Relaxed structures: TaIrSi

The amount of Ga in TaIrSi was varied, by putting it in place of one Si atom in cells of 24 and 12 atoms. In each cell the atoms and the lattice relaxed.

Ga substituting for Si in TaIrSi (Pnma), 12.5% Ga, relaxed in r2SCAN (VASP):
24
Lattice="-6.4094 -3.8024 0.0081 6.4094 -3.8024 -0.0081 -0.0093 -3.8024 7.2978" pbc="T T T"
Ir 0.919 -4.784 0.514
Ir 0.919 -0.92 0.514
Si -1.484 -4.757 0.905
Si 4.925 -4.749 0.897
Ta -3.36 -2.852 1.253
Ta 3.058 -2.852 1.27
Ta -0.154 -6.654 2.392
Ta -0.153 -2.852 2.398
Si 1.72 -4.743 2.749
Si -4.689 -4.763 2.757
Ir -2.264 -4.763 3.172
Ir 4.145 -4.743 3.164
Ir 2.283 -6.654 4.037
Ir -4.136 -6.654 4.132
Si 4.668 -6.654 4.545
Si -1.71 -6.654 4.56
Ta 0.142 -8.565 4.907
Ta 0.142 -4.743 4.907
Ta 3.353 -8.575 6.026
Ta -3.056 -8.535 6.034
Si -4.945 -6.654 6.405
Ga 1.503 -6.654 6.373
Ir -0.955 -10.456 6.817
Ir -0.982 -6.654 6.846

Ga substituting for Si in TaIrSi (Pnma), 12.5% Ga, relaxed in PBEsol (VASP):
24
Lattice="-6.3698 -3.7978 0.0084 6.3698 -3.7978 -0.0084 -0.0097 -3.7978 7.2755" pbc="T T T"
Ir 0.914 -4.776 0.501
Ir 0.914 -0.92 0.501
Si -1.483 -4.752 0.905
Si 4.887 -4.743 0.896
Ta -3.342 -2.848 1.255
Ta 3.034 -2.848 1.273
Ta -0.156 -6.646 2.377
Ta -0.156 -2.848 2.384
Si -4.668 -4.757 2.747
Si 1.702 -4.737 2.738
Ir -2.249 -4.757 3.172
Ir 4.121 -4.737 3.163
Ir 2.267 -6.646 4.019
Ir -4.112 -6.646 4.112
Si -1.692 -6.646 4.548
Si 4.646 -6.646 4.533
Ta 0.145 -8.553 4.899
Ta 0.145 -4.74 4.899
Ta 3.334 -8.566 6.002
Ta -3.036 -8.524 6.01
Si -4.909 -6.646 6.383
Ga 1.504 -6.646 6.351
Ir -0.952 -10.444 6.805
Ir -0.976 -6.646 6.834

Ga substituting for Si in TaIrSi (Pnma), 25% Ga, relaxed in r2SCAN (VASP):
12
Lattice="0 -3.8162 0 -6.4111 0 0.018 0.0207 0 -7.3209" pbc="T T T"
Ir -5.48 -0.954 -6.749
Si -1.465 -0.954 -6.413
Ta -3.339 -2.862 -6.033
Ta -0.132 -2.862 -4.921
Si -4.669 -0.954 -4.536
Ir -2.233 -0.954 -4.138
Ir -4.106 -2.862 -3.25
Si -1.709 -2.862 -2.75
Ta -6.261 -0.954 -2.377
Ta -3.039 -0.954 -1.285
Ga -4.913 -2.862 -0.909
Ir -0.996 -2.862 -0.457

Ga substituting for Si in TaIrSi (Pnma), 25% Ga, relaxed in PBEsol (VASP):
12
Lattice="0 -3.8134 0 -6.3688 0 0.019 0.0218 0 -7.2955" pbc="T T T"
Ir -5.443 -0.953 -6.738
Si -1.465 -0.953 -6.388
Ta -3.319 -2.86 -6.005
Ta -0.134 -2.86 -4.913
Si -4.645 -0.953 -4.523
Ir -2.216 -0.953 -4.113
Ir -4.081 -2.86 -3.244
Si -1.688 -2.86 -2.738
Ta -6.214 -0.953 -2.358
Ta -3.018 -0.953 -1.286
Ga -4.87 -2.86 -0.906
Ir -0.989 -2.86 -0.446
